Crystal record: Zr4C2AsSe (P-6m2)

Zr4C2AsSe was derived from Ti4C2AsSe (P-6m2) by replacing Ti by Zr.

How was it computed?
We optimised the atoms and lattice with plane-wave r2SCAN, keeping the symmetry. For comparison we relaxed it with PBEsol and the machine-learned potential PET-MAD-S 1.6.

Computing times, on virtual CPUs of a shared AMD EPYC server
Method | k-points | One run
r2SCAN | 14×14×3 | 62 s on 1 CPU
PBEsol | 14×14×3 | 38 s on 1 CPU
r2SCAN+SOC | 14×14×3 | 1.8 min on 2 CPUs
HSE06 | 11×11×3 | 64 s on 6 CPUs
HSE12s+SOC | 11×11×3 | 3.6 min on 16 CPUs
PET-MAD-S 1.6 | n/a | under 1 s on 1 CPU
One run is the wall time to compute the 8-atom cell from scratch, at fixed geometry with those k-points, plus any analysis of its bands, orbitals and charges, which differs between methods.

The formation energy's elemental references include diamond-cubic C. The resistivity is only the part that phonons cause in a perfect, ordered crystal, by the Boltzmann equation with harmonic phonons and no thermal expansion. In tests, half of 74 compounds measured 1.1 to 2 times r2SCAN's value, or 1.2 to 2.1 times PBEsol's, in part from their defects. A quarter measured more, carbides often several times as much, and a few about a third less than was computed. The mean over directions is the inverse of the mean conductivity, and is near a polycrystal's value.

What does the calculation predict?
Property | Method and value
Formation energy (eV/atom) | r2SCAN gives −1.300, PBEsol gives −1.199, PET-MAD-S 1.6 gives −1.319
Volume per atom (Å³) | r2SCAN gives 16.49, PBEsol gives 15.99, PET-MAD-S 1.6 gives 16.45
Resistivity from phonons at 300 K (mean over directions), in μΩ cm | r2SCAN gives 33.1, PBEsol gives 28.9
Bulk modulus (GPa) | PBEsol gives 170, PET-MAD-S 1.6 gives 147

It has no band gap in r2SCAN, and the states at the Fermi level are mainly Zr d. It has none in HSE06 or HSE12s+SOC either.

What is known of its stability?
At 0 K, r2SCAN finds no imaginary vibration in a supercell of 256 atoms.

Where are the atoms?
Hexagonal, P-6m2 (No. 187), with a = 3.480 Å, c = 12.581 Å
C 2h (1/3, 2/3, 0.2497)
Zr 2i (2/3, 1/3, 0.3455), 2g (0, 0, 0.1497)
As 1e (2/3, 1/3, 0)
Se 1b (0, 0, 1/2)